Computed properties of Ba3Ag3Cd2InGe6 (F222)

This crystal was built from BaAgAlGe2 (I-4m2) by replacing 66.7% of the Al by Cd in an ordered pattern, then replacing Al by In.

Method
VASP relaxed the cell in r2SCAN, with PBE PAW potentials (Ge_d, Ag, Cd, In_d, Ba_sv_GW), a 520 eV cutoff, Gaussian smearing of 0.1 eV. A copy was also relaxed with PBEsol (GPAW) and the machine-learned potential PET-OMat-S.

Computing times, on virtual CPUs of a shared Intel Xeon server
Method | k-points | One run
r2SCAN (VASP) | 5×5×5 | not given
r2SCAN (GPAW) | 5×5×5 | 28 min on 8 CPUs
PBEsol (GPAW) | 5×5×5 | 3.1 min on 8 CPUs
SCAN+rVV10 (VASP) | 5×5×5 | not given
MS2 (VASP) | 5×5×5 | not given
PET-OMat-S | n/a | under 1 s on 1 CPU
One run is the wall time to compute the 15-atom cell from scratch, at fixed geometry with those k-points, plus any analysis of its bands, orbitals and charges, which differs between methods.

The density of states is a broadened average over interpolated bands, and can be 20% or more from the value at the Fermi level itself. The k-mesh alone can make changes of about 3% in the density of states, so its trend here is hardly resolved.

Properties
Method | Formation energy (eV/atom) | Volume per atom (Å³) | Bulk modulus (GPa) | Density of states within 0.4 eV of E_F (states/eV per atom)
r2SCAN | −0.413 | 24.13 | n/a | 0.25
PBEsol | −0.400 | 23.26 | n/a | 0.27
PET-OMat-S | −0.367 | 24.87 | 48 | n/a

It has no band gap in r2SCAN.

Stability
At 0 K, PET-OMat-S finds no imaginary vibration in a supercell of 60 atoms.

Structure
data_Ba3Ag3Cd2InGe6
_symmetry_space_group_name_H-M 'F222'
_symmetry_Int_Tables_number 22
_cell_length_a 6.568
_cell_length_b 11.208
_cell_length_c 19.665
_cell_angle_alpha 90
_cell_angle_beta 90
_cell_angle_gamma 90
loop_
_atom_site_label
_atom_site_fract_x
_atom_site_fract_y
_atom_site_fract_z
Cd1 0.25 0.25 0.5823
In1 0.25 0.25 0.25
Ge1 0 0.387 0
Ge2 0.0023 0.1134 0.8333
Ag1 0.25 0.25 0.0824
Ag2 0.25 0.25 0.75
Ba1 0 0 0
Ba2 0 0 0.3342